Relaxed structures: Ir3Co2

Films of Ir3Co2 with (10-11) faces were cut to different thicknesses. Each has the bulk's composition, and bare surfaces. Indices refer to the conventional cell of the ordered crystal (R-3m). On the cubic axes of the simpler crystal in which Co and Ir aren't told apart, (10-11) is of the type {733}. The in-plane lattice was held at the bulk's, and all atoms relaxed.

Ir3Co2 (R-3m), spin-polarized, relaxed in PBEsol:
{"group": "R-3m", "cell": {"a": 2.652, "c": 31.47}, "sites": [["Co", "6c", 0, 0, 0.3991], ["Ir", "3a", 0, 0, 0], ["Ir", "6c", 0, 0, 0.2026]]}

The (10-11) surface of Ir3Co2 (R-3m), 4.6 Å film, spin-polarized, relaxed in r2SCAN:
10
Lattice="2.6669 0 0 -1.3335 10.6644 0 0 0 17.1151" pbc="T T F"
Co 1.333 8.511 6.738
Ir 0 4.115 7.126
Ir 0 10.508 7.451
Ir 1.333 6.28 7.715
Co 0 1.899 8.315
Co 0 8.26 8.8
Ir 1.333 3.88 9.4
Ir 1.333 10.316 9.664
Ir 0 6.044 9.989
Co 1.333 1.649 10.377

The (10-11) surface of Ir3Co2 (R-3m), 4.6 Å film, spin-polarized, relaxed in PBEsol:
10
Lattice="2.6519 0 0 -1.326 10.5178 0 0 0 17.1151" pbc="T T F"
Co 1.326 8.432 6.723
Ir 0 4.035 7.227
Ir 0 10.391 7.454
Ir 1.326 6.217 7.639
Co 0 1.849 8.383
Co 0 8.172 8.732
Ir 1.326 3.803 9.476
Ir 1.326 10.147 9.661
Ir 0 5.985 9.888
Co 1.326 1.588 10.393

The (10-11) surface of Ir3Co2 (R-3m), 6.9 Å film, spin-polarized, relaxed in r2SCAN:
15
Lattice="2.6669 0 0 -1.3335 10.6644 0 0 0 19.4033" pbc="T T F"
Co 1.333 8.518 6.739
Ir 0 4.171 7.126
Ir 0 10.534 7.447
Ir 1.333 6.272 7.761
Co 0 1.874 8.337
Co 0 8.307 8.765
Ir 1.333 3.815 9.324
Ir 1.333 10.328 9.702
Ir 0 6.176 10.08
Co 1.333 1.684 10.638
Co 1.333 8.117 11.066
Ir 0 3.719 11.642
Ir 0 10.122 11.956
Ir 1.333 5.82 12.277
Co 0 1.474 12.664

The (10-11) surface of Ir3Co2 (R-3m), 6.9 Å film, spin-polarized, relaxed in PBEsol:
15
Lattice="2.6519 0 0 -1.326 10.5178 0 0 0 19.4033" pbc="T T F"
Co 1.326 8.39 6.781
Ir 0 4.08 7.125
Ir 0 10.382 7.478
Ir 1.326 6.18 7.769
Co 0 1.843 8.364
Co 0 8.186 8.783
Ir 1.326 3.765 9.326
Ir 1.326 10.186 9.702
Ir 0 6.09 10.078
Co 1.326 1.668 10.62
Co 1.326 8.011 11.04
Ir 0 3.674 11.634
Ir 0 9.99 11.925
Ir 1.326 5.774 12.278
Co 0 1.464 12.622

The (10-11) surface of Ir3Co2 (R-3m), 9.2 Å film, spin-polarized, relaxed in r2SCAN:
20
Lattice="2.6669 0 0 -1.3335 10.6644 0 0 0 21.6916" pbc="T T F"
Co 1.333 8.529 6.787
Ir 0 4.195 7.048
Ir 0 10.551 7.45
Ir 1.333 6.278 7.774
Co 0 1.905 8.322
Co 0 8.292 8.798
Ir 1.333 3.859 9.28
Ir 1.333 10.343 9.718
Ir 0 6.118 10.133
Co 1.333 1.706 10.609
Co 1.333 8.117 11.083
Ir 0 3.706 11.559
Ir 0 10.145 11.974
Ir 1.333 5.964 12.411
Co 0 1.531 12.893
Co 0 7.918 13.37
Ir 1.333 3.545 13.918
Ir 1.333 9.936 14.241
Ir 0 5.628 14.644
Co 1.333 1.294 14.905

The (10-11) surface of Ir3Co2 (R-3m), 9.2 Å film, spin-polarized, relaxed in PBEsol:
20
Lattice="2.6519 0 0 -1.326 10.5178 0 0 0 21.6916" pbc="T T F"
Co 1.326 8.385 6.806
Ir 0 4.077 7.056
Ir 0 10.375 7.478
Ir 1.326 6.163 7.787
Co 0 1.85 8.359
Co 0 8.166 8.797
Ir 1.326 3.801 9.285
Ir 1.326 10.189 9.727
Ir 0 6.044 10.133
Co 1.326 1.68 10.607
Co 1.326 8.009 11.085
Ir 0 3.644 11.558
Ir 0 10.017 11.965
Ir 1.326 5.887 12.407
Co 0 1.522 12.894
Co 0 7.838 13.333
Ir 1.326 3.525 13.905
Ir 1.326 9.831 14.213
Ir 0 5.611 14.636
Co 1.326 1.303 14.886
